Relaxed structures: TaWS2Se2

One point defect at a time was put into TaWS2Se2: S vacancy (next to 3 W); Ta vacancy; Ta-on-W antisite. The perfect cell has 24 atoms. Its lattice was held, and the atoms relaxed.

TaWS2Se2 (P3m1), relaxed in r2SCAN+D3(BJ) (VASP):
{"group": "P3m1", "cell": {"a": 3.31, "c": 12.645}, "sites": [["S", "1a", 0, 0, 0.3818], ["S", "1b", "1/3", "2/3", 0.6213], ["Se", "1a", 0, 0, 0.1242], ["Se", "1b", "1/3", "2/3", 0.8721], ["Ta", "1b", "1/3", "2/3", 0.2609], ["W", "1a", 0, 0, 0.7397]]}

A neutral S vacancy (next to 3 W) in TaWS2Se2 (P3m1), 24-atom cell, relaxed in r2SCAN+D3(BJ) (VASP):
{"group": "P3m1", "cell": {"a": 6.62, "c": 12.645}, "sites": [["S", "1b", "1/3", "2/3", 0.6167], ["S", "3d", 0.0021, 0.501, 0.3783], ["S", "3d", 0.334, 0.167, 0.6173], ["Se", "1a", 0, 0, 0.1299], ["Se", "1b", "1/3", "2/3", 0.8754], ["Se", "3d", 0.3332, 0.1666, 0.8746], ["Se", "3d", 0.5027, 0.0053, 0.1293], ["Ta", "1a", 0, 0, 0.7378], ["Ta", "3d", 0.0014, 0.5007, 0.7382], ["W", "1b", "1/3", "2/3", 0.2606], ["W", "3d", 0.3276, 0.1638, 0.2614]]}

A neutral Ta vacancy in TaWS2Se2 (P3m1), 24-atom cell, relaxed in r2SCAN+D3(BJ) (VASP):
{"group": "P3m1", "cell": {"a": 6.62, "c": 12.645}, "sites": [["S", "1a", 0, 0, 0.3805], ["S", "1b", "1/3", "2/3", 0.6148], ["S", "3d", 0.0001, 0.5001, 0.381], ["S", "3d", 0.3243, 0.1621, 0.619], ["Se", "1a", 0, 0, 0.13], ["Se", "1b", "1/3", "2/3", 0.8632], ["Se", "3d", 0.0009, 0.5004, 0.1304], ["Se", "3d", 0.3575, 0.1788, 0.8798], ["Ta", "3d", 0.5092, 0.0185, 0.7302], ["W", "1b", "1/3", "2/3", 0.263], ["W", "3d", 0.3334, 0.1667, 0.2626]]}

A neutral Ta vacancy in TaWS2Se2 (P3m1), 24-atom cell, relaxed in PBE+D3(BJ) (GPAW):
{"group": "P3m1", "cell": {"a": 6.578, "c": 12.368}, "sites": [["S", "1a", 0, 0, 0.3838], ["S", "1b", "1/3", "2/3", 0.6111], ["S", "3d", 0.0002, 0.5001, 0.3844], ["S", "3d", 0.3223, 0.1611, 0.6159], ["Se", "1a", 0, 0, 0.1252], ["Se", "1b", "1/3", "2/3", 0.8688], ["Se", "3d", 0.0011, 0.5005, 0.1256], ["Se", "3d", 0.3525, 0.1762, 0.8838], ["Ta", "3d", 0.5078, 0.0157, 0.731], ["W", "1b", "1/3", "2/3", 0.2628], ["W", "3d", 0.3335, 0.1667, 0.2624]]}

A neutral Ta-on-W antisite in TaWS2Se2 (P3m1), 24-atom cell, relaxed in r2SCAN+D3(BJ) (VASP):
{"group": "P3m1", "cell": {"a": 6.62, "c": 12.645}, "sites": [["S", "1a", 0, 0, 0.6179], ["S", "1c", "2/3", "1/3", 0.378], ["S", "3d", 0, 0.5, 0.6178], ["S", "3d", 0.1694, 0.3388, 0.3795], ["Se", "1a", 0, 0, 0.8757], ["Se", "1c", "2/3", "1/3", 0.1288], ["Se", "3d", 0.1683, 0.3365, 0.1274], ["Se", "3d", 0.5, 0.0001, 0.8754], ["Ta", "1a", 0, 0, 0.2621], ["Ta", "1c", "2/3", "1/3", 0.7386], ["Ta", "3d", 0.1664, 0.3327, 0.7388], ["W", "3d", 0.0009, 0.5004, 0.2607]]}
